Relaxed structures: LiS

The crystal structure of LiS was changed from P63/mmc to rocksalt or zinc blende. The composition was held, and the atoms and the lattice relaxed within each structure's symmetry.

LiS (P63/mmc), relaxed in r2SCAN (VASP):
{"group": "P6_3/mmc", "cell": {"a": 3.96, "c": 9.58}, "sites": [["Li", "2a", 0, 0, 0], ["Li", "2c", "1/3", "2/3", 0.25], ["S", "4f", "1/3", "2/3", 0.6384]]}

LiS (P63/mmc), relaxed in PBEsol (GPAW):
{"group": "P6_3/mmc", "cell": {"a": 3.958, "c": 9.441}, "sites": [["Li", "2a", 0, 0, 0], ["Li", "2c", "1/3", "2/3", 0.25], ["S", "4f", "1/3", "2/3", 0.6357]]}

LiS (P63/mmc), relaxed in BEEF-vdW (VASP):
{"group": "P6_3/mmc", "cell": {"a": 3.972, "c": 9.665}, "sites": [["Li", "2a", 0, 0, 0], ["Li", "2c", "1/3", "2/3", 0.25], ["S", "4f", "1/3", "2/3", 0.6386]]}

LiS (P63/mmc), relaxed in r2SCAN+D3(BJ) (GPAW):
{"group": "P6_3/mmc", "cell": {"a": 3.942, "c": 9.516}, "sites": [["Li", "2a", 0, 0, 0], ["Li", "2c", "1/3", "2/3", 0.25], ["S", "4f", "1/3", "2/3", 0.6373]]}

LiS (Fm-3m), unstable to distortion according to a learned potential, relaxed in r2SCAN (VASP):
{"group": "Fm-3m", "cell": {"a": 4.998}, "sites": [["Li", "4a", 0, 0, 0], ["S", "4b", 0, 0, 0.5]]}

LiS (Fm-3m), unstable to distortion according to a learned potential, relaxed in PBEsol (GPAW):
{"group": "Fm-3m", "cell": {"a": 4.952}, "sites": [["Li", "4a", 0, 0, 0], ["S", "4b", 0, 0, 0.5]]}

LiS (Fm-3m), unstable to distortion according to a learned potential, relaxed in BEEF-vdW (VASP):
{"group": "Fm-3m", "cell": {"a": 5.04}, "sites": [["Li", "4a", 0, 0, 0], ["S", "4b", 0, 0, 0.5]]}

LiS (Fm-3m), unstable to distortion according to a learned potential, relaxed in r2SCAN+D3(BJ) (GPAW):
{"group": "Fm-3m", "cell": {"a": 4.97}, "sites": [["Li", "4a", 0, 0, 0], ["S", "4b", 0, 0, 0.5]]}

LiS (F-43m), unstable to distortion according to a learned potential, relaxed in r2SCAN (VASP):
{"group": "F-43m", "cell": {"a": 5.436}, "sites": [["Li", "4a", 0, 0, 0], ["S", "4d", 0.25, 0.25, 0.75]]}

LiS (F-43m), unstable to distortion according to a learned potential, relaxed in PBEsol (GPAW):
{"group": "F-43m", "cell": {"a": 5.434}, "sites": [["Li", "4a", 0, 0, 0], ["S", "4d", 0.25, 0.25, 0.75]]}

LiS (F-43m), unstable to distortion according to a learned potential, relaxed in BEEF-vdW (VASP):
{"group": "F-43m", "cell": {"a": 5.494}, "sites": [["Li", "4a", 0, 0, 0], ["S", "4d", 0.25, 0.25, 0.75]]}

LiS (F-43m), unstable to distortion according to a learned potential, relaxed in r2SCAN+D3(BJ) (GPAW):
{"group": "F-43m", "cell": {"a": 5.425}, "sites": [["Li", "4a", 0, 0, 0], ["S", "4d", 0.25, 0.25, 0.75]]}
